Relaxed structures: ScIn2Ga2N5

In ScIn2Ga2N5, one Ga atom in 6 (site 1 of 2) was replaced by Si or Cd. All runs used one cell of 30 atoms, in which the atoms and the lattice relaxed.

ScIn2Ga2N5 (R3m), relaxed in r2SCAN+D3(BJ)-ATM:
{"group": "R3m", "cell": {"a": 3.365, "c": 41.529}, "sites": [["Ga", "3a", 0, 0, 0.6015], ["Ga", "3a", 0, 0, 0.9961], ["In", "3a", 0, 0, 0.3959], ["In", "3a", 0, 0, 0.8007], ["N", "3a", 0, 0, 0.1544], ["N", "3a", 0, 0, 0.3436], ["N", "3a", 0, 0, 0.5549], ["N", "3a", 0, 0, 0.7492], ["N", "3a", 0, 0, 0.9494], ["Sc", "3a", 0, 0, 0.2045]]}

Si substituting for Ga (site 1 of 2) in ScIn2Ga2N5 (R3m), 1 in 6, relaxed in r2SCAN:
30
Lattice="5.0502 2.9158 0.0001 5.0501 -2.9157 0.0001 1.6832 -0.9718 -13.8492" pbc="T T T"
N 3.539 -1.844 -13.498
N 6.561 -1.844 -13.498
N 5.05 0.773 -13.498
In 3.376 -1.938 -11.262
In 6.724 -1.938 -11.262
In 5.049 0.961 -11.262
N 3.358 0.005 -10.436
N 6.741 0.005 -10.437
N 10.1 -0.009 -10.437
In 3.364 0.001 -8.284
In 6.735 0.001 -8.287
In 10.1 -0.002 -8.287
N 5.051 -0.972 -7.419
N 8.417 -0.971 -7.412
N 6.733 1.944 -7.412
Sc 5.053 -0.974 -5.351
Sc 8.417 -0.968 -5.347
Sc 6.73 1.942 -5.347
N 3.368 -1.932 -4.611
N 6.742 -1.949 -4.611
N 5.041 0.965 -4.611
Ga 6.72 -1.936 -2.693
Ga 5.063 0.979 -2.693
Ga 8.417 0.957 -2.693
N 5.05 -2.916 -2.093
N 6.734 0 -2.093
N 3.367 0 -1.977
Ga 5.05 -2.916 -0.168
Si 3.367 0 -0.201
Ga 6.734 0 -0.168

Si substituting for Ga (site 1 of 2) in ScIn2Ga2N5 (R3m), 1 in 6, relaxed in PBEsol:
30
Lattice="5.0391 2.9093 0 5.039 -2.9093 -0.0001 1.6798 -0.9698 -13.8121" pbc="T T T"
N 3.526 -1.844 -13.457
N 6.553 -1.844 -13.457
N 5.039 0.778 -13.457
In 3.37 -1.933 -11.229
In 6.708 -1.934 -11.229
In 5.039 0.957 -11.229
N 3.35 0.005 -10.404
N 6.728 0.005 -10.406
N 10.078 -0.011 -10.406
In 3.357 0.001 -8.259
In 6.722 0.001 -8.262
In 10.078 -0.003 -8.262
N 5.04 -0.97 -7.398
N 8.399 -0.969 -7.39
N 6.718 1.939 -7.39
Sc 5.042 -0.972 -5.34
Sc 8.398 -0.966 -5.335
Sc 6.715 1.938 -5.335
N 3.361 -1.928 -4.61
N 6.727 -1.944 -4.61
N 5.029 0.963 -4.61
Ga 6.706 -1.932 -2.69
Ga 5.051 0.976 -2.689
Ga 8.399 0.956 -2.69
N 5.039 -2.91 -2.091
N 6.719 0 -2.091
N 3.359 0 -1.976
Ga 5.039 -2.909 -0.164
Si 3.359 0 -0.194
Ga 6.719 0 -0.164

Si substituting for Ga (site 1 of 2) in ScIn2Ga2N5 (R3m), 1 in 6, relaxed in r2SCAN+D3(BJ)-ATM:
30
Lattice="5.0372 2.9082 0 5.0371 -2.9082 0 1.679 -0.9694 -13.822" pbc="T T T"
N 3.529 -1.84 -13.473
N 6.545 -1.84 -13.473
N 5.037 0.772 -13.473
In 3.367 -1.933 -11.243
In 6.707 -1.934 -11.243
In 5.037 0.959 -11.243
N 3.351 0.004 -10.415
N 6.723 0.004 -10.417
N 10.074 -0.008 -10.417
In 3.356 0.001 -8.269
In 6.718 0.001 -8.271
In 10.074 -0.002 -8.271
N 5.038 -0.97 -7.404
N 8.395 -0.969 -7.397
N 6.715 1.938 -7.397
Sc 5.04 -0.971 -5.34
Sc 8.395 -0.966 -5.337
Sc 6.713 1.937 -5.337
N 3.359 -1.927 -4.601
N 6.725 -1.944 -4.601
N 5.028 0.963 -4.601
Ga 6.703 -1.931 -2.686
Ga 5.05 0.976 -2.686
Ga 8.396 0.955 -2.686
N 5.037 -2.908 -2.088
N 6.716 0 -2.088
N 3.358 0 -1.974
Ga 5.037 -2.908 -0.166
Si 3.358 0 -0.201
Ga 6.716 0 -0.166

Cd substituting for Ga (site 1 of 2) in ScIn2Ga2N5 (R3m), 1 in 6, spin-polarized, relaxed in r2SCAN:
30
Lattice="5.1151 2.9534 0 5.115 -2.9532 0.0001 1.7049 -0.9843 -13.8513" pbc="T T T"
N 7.018 -2.083 -13.377
N 10.23 -1.739 -13.377
N 8.326 0.87 -13.377
In 6.838 -1.979 -11.234
In 5.115 1.006 -11.234
In 8.507 0.973 -11.234
N 5.115 -2.932 -10.41
N 3.428 -0.01 -10.413
N 6.802 -0.01 -10.41
In 5.115 -2.948 -8.265
In 3.414 -0.002 -8.27
In 6.815 -0.002 -8.265
N 1.706 -0.984 -7.448
N 5.114 -0.984 -7.432
N 8.525 -0.985 -7.447
Sc 1.71 -0.981 -5.362
Sc 5.11 -0.981 -5.351
Sc 8.525 -0.99 -5.362
N 6.81 -1.963 -4.68
N 5.128 0.994 -4.68
N 8.523 0.969 -4.68
Ga 6.787 -1.95 -2.733
Ga 8.524 0.944 -2.733
Ga 5.15 1.005 -2.733
N 3.411 0 -2.312
N 5.115 -2.953 -2.119
N 6.82 0 -2.119
Ga 5.115 -2.953 -0.141
Ga 6.82 0 -0.141
Cd 3.41 0 -0.042

Cd substituting for Ga (site 1 of 2) in ScIn2Ga2N5 (R3m), 1 in 6, spin-polarized, relaxed in PBEsol:
30
Lattice="5.094 2.9412 -0.0002 5.0938 -2.9409 -0.0004 1.6988 -0.9808 -13.8445" pbc="T T T"
N 6.986 -2.073 -13.358
N 10.189 -1.74 -13.359
N 8.3 0.869 -13.359
In 6.808 -1.97 -11.23
In 5.094 1 -11.231
In 8.473 0.971 -11.231
N 5.094 -2.92 -10.397
N 3.414 -0.011 -10.399
N 6.774 -0.01 -10.397
In 5.094 -2.936 -8.255
In 3.401 -0.003 -8.259
In 6.788 -0.002 -8.255
N 1.699 -0.98 -7.441
N 5.094 -0.98 -7.425
N 8.49 -0.981 -7.442
Sc 1.704 -0.977 -5.357
Sc 8.49 -0.987 -5.357
Sc 5.088 -0.977 -5.346
N 6.781 -1.954 -4.691
N 5.108 0.991 -4.691
N 8.488 0.963 -4.691
Ga 6.782 -1.955 -2.737
Ga 5.106 0.988 -2.737
Ga 8.489 0.966 -2.737
N 3.397 -0.001 -2.29
N 5.094 -2.941 -2.122
N 6.792 0 -2.122
Ga 5.095 -2.941 -0.153
Ga 6.792 0 -0.153
Cd 3.397 -0.001 -0.071

Cd substituting for Ga (site 1 of 2) in ScIn2Ga2N5 (R3m), 1 in 6, spin-polarized, relaxed in r2SCAN+D3(BJ)-ATM:
30
Lattice="5.1024 2.9459 0 5.1023 -2.9458 0 1.7009 -0.982 -13.8227" pbc="T T T"
N 7.001 -2.078 -13.35
N 10.205 -1.735 -13.35
N 8.305 0.868 -13.35
In 6.821 -1.974 -11.213
In 5.103 1.003 -11.213
In 8.486 0.971 -11.213
N 5.102 -2.925 -10.388
N 3.42 -0.01 -10.391
N 6.785 -0.01 -10.388
In 3.406 -0.003 -8.253
In 5.102 -2.941 -8.248
In 6.799 -0.003 -8.248
N 1.702 -0.981 -7.432
N 5.102 -0.981 -7.416
N 8.504 -0.983 -7.432
Sc 1.706 -0.979 -5.35
Sc 8.504 -0.988 -5.35
Sc 5.097 -0.979 -5.339
N 6.793 -1.958 -4.67
N 5.115 0.992 -4.67
N 8.502 0.966 -4.67
Ga 6.772 -1.946 -2.726
Ga 8.503 0.944 -2.726
Ga 5.135 1.002 -2.726
N 3.403 -0.001 -2.305
N 5.103 -2.946 -2.115
N 6.803 0 -2.115
Ga 5.102 -2.946 -0.142
Ga 6.803 0 -0.142
Cd 3.401 0 -0.044
